Relaxed structures: Ba2SrAl2SnO9

In Ba2SrAl2SnO9, every O atom was replaced by S or Se. Each began in the structure of Ba2SrAl2SnO9, and the atoms and the lattice relaxed within its symmetry.

Ba2SrAl2SnO9 (P-3m1), relaxed in N12 (VASP):
{"group": "P-3m1", "cell": {"a": 5.556, "c": 6.8}, "sites": [["Al", "2d", "1/3", "2/3", 0.8418], ["Ba", "2d", "1/3", "2/3", 0.3278], ["O", "3e", 0, 0.5, 0], ["O", "6i", 0.1708, 0.3417, 0.6813], ["Sn", "1b", 0, 0, 0.5], ["Sr", "1a", 0, 0, 0]]}

Ba2SrAl2SnS9 (P-3m1), unstable to distortion according to a learned potential, relaxed in PBEsol (VASP):
{"group": "P-3m1", "cell": {"a": 6.806, "c": 8.322}, "sites": [["Al", "2d", "1/3", "2/3", 0.8467], ["Ba", "2d", "1/3", "2/3", 0.3307], ["S", "3e", 0, 0.5, 0], ["S", "6i", 0.1693, 0.3385, 0.68], ["Sn", "1b", 0, 0, 0.5], ["Sr", "1a", 0, 0, 0]]}

Ba2SrAl2SnS9 (P-3m1), unstable to distortion according to a learned potential, relaxed in N12 (VASP):
{"group": "P-3m1", "cell": {"a": 6.763, "c": 8.293}, "sites": [["Al", "2d", "1/3", "2/3", 0.8466], ["Ba", "2d", "1/3", "2/3", 0.3289], ["S", "3e", 0, 0.5, 0], ["S", "6i", 0.1691, 0.3383, 0.6799], ["Sn", "1b", 0, 0, 0.5], ["Sr", "1a", 0, 0, 0]]}

Ba2SrAl2SnSe9 (P-3m1), unstable to distortion according to a learned potential, relaxed in PBEsol (VASP):
{"group": "P-3m1", "cell": {"a": 7.191, "c": 8.752}, "sites": [["Al", "2d", "1/3", "2/3", 0.8445], ["Ba", "2d", "1/3", "2/3", 0.3298], ["Se", "3e", 0, 0.5, 0], ["Se", "6i", 0.1679, 0.3358, 0.6837], ["Sn", "1b", 0, 0, 0.5], ["Sr", "1a", 0, 0, 0]]}

Ba2SrAl2SnSe9 (P-3m1), unstable to distortion according to a learned potential, relaxed in N12 (VASP):
{"group": "P-3m1", "cell": {"a": 7.147, "c": 8.856}, "sites": [["Al", "2d", "1/3", "2/3", 0.8407], ["Ba", "2d", "1/3", "2/3", 0.3133], ["Se", "3e", 0, 0.5, 0], ["Se", "6i", 0.165, 0.3301, 0.69], ["Sn", "1b", 0, 0, 0.5], ["Sr", "1a", 0, 0, 0]]}
